Relaxed structures: SnMoS2Se2

In SnMoS2Se2, every Sn atom was replaced by Co, Ge or Pb. Each began in the structure of SnMoS2Se2, and the atoms and the lattice relaxed within its symmetry.

SnMoS2Se2 (Cm), relaxed in rev-vdW-DF2 (VASP):
{"group": "Cm", "cell": {"a": 12.099, "b": 3.348, "c": 6.575, "beta": 101.69}, "sites": [["Mo", "2a", 0.4948, 0.5, 0.6655], ["S", "2a", 0.1282, 0.5, 0.8451], ["S", "2a", 0.3696, 0, 0.7579], ["Se", "2a", 0.1421, 0, 0.436], ["Se", "2a", 0.3587, 0.5, 0.3207], ["Sn", "2a", 0.0057, 0.5, 0.1412]]}

SnMoS2Se2 (Cm), relaxed in LDA (SIESTA):
{"group": "Cm", "cell": {"a": 11.802, "b": 3.305, "c": 6.532, "beta": 101.93}, "sites": [["Mo", "2a", 0.4945, 0.5, 0.6672], ["S", "2a", 0.1307, 0.5, 0.8452], ["S", "2a", 0.3666, 0, 0.7575], ["Se", "2a", 0.1449, 0, 0.4379], ["Se", "2a", 0.3565, 0.5, 0.3201], ["Sn", "2a", 0.0058, 0.5, 0.1384]]}

CoMoS2Se2 (Cm), relaxed in LDA (SIESTA):
{"group": "Cm", "cell": {"a": 11.795, "b": 3.107, "c": 5.716, "beta": 98.62}, "sites": [["Co", "2a", 0.0017, 0.5, 0.8887], ["Mo", "2a", 0.4997, 0.5, 0.2906], ["S", "2a", 0.1369, 0.5, 0.2033], ["S", "2a", 0.3642, 0, 0.1111], ["Se", "2a", 0.122, 0, 0.7079], ["Se", "2a", 0.3764, 0.5, 0.6322]]}

PbMoS2Se2 (Cm), relaxed in LDA (SIESTA):
{"group": "Cm", "cell": {"a": 11.679, "b": 3.324, "c": 6.885, "beta": 102.32}, "sites": [["Mo", "2a", 0.4916, 0.5, 0.6596], ["Pb", "2a", 0.0094, 0.5, 0.1409], ["S", "2a", 0.1298, 0.5, 0.8284], ["S", "2a", 0.3661, 0, 0.7475], ["Se", "2a", 0.1506, 0, 0.4557], ["Se", "2a", 0.3514, 0.5, 0.3343]]}

GeMoS2Se2 (Cm), held on the lattice of SnMoS2Se2, relaxed in rev-vdW-DF2 (VASP):
{"group": "Cm", "cell": {"a": 12.105, "b": 3.347, "c": 6.576, "beta": 101.7}, "sites": [["Ge", "2a", 0.0149, 0.5, 0.1474], ["Mo", "2a", 0.4901, 0.5, 0.6637], ["S", "2a", 0.1224, 0.5, 0.8538], ["S", "2a", 0.3692, 0, 0.7619], ["Se", "2a", 0.1384, 0, 0.426], ["Se", "2a", 0.3639, 0.5, 0.3137]]}

GeMoS2Se2 (Cm), held on the lattice of SnMoS2Se2, relaxed in LDA (SIESTA):
{"group": "Cm", "cell": {"a": 11.802, "b": 3.305, "c": 6.532, "beta": 101.92}, "sites": [["Ge", "2a", 0.0071, 0.5, 0.1328], ["Mo", "2a", 0.4952, 0.5, 0.6695], ["S", "2a", 0.1276, 0.5, 0.8581], ["S", "2a", 0.3688, 0, 0.7649], ["Se", "2a", 0.139, 0, 0.4221], ["Se", "2a", 0.3613, 0.5, 0.319]]}
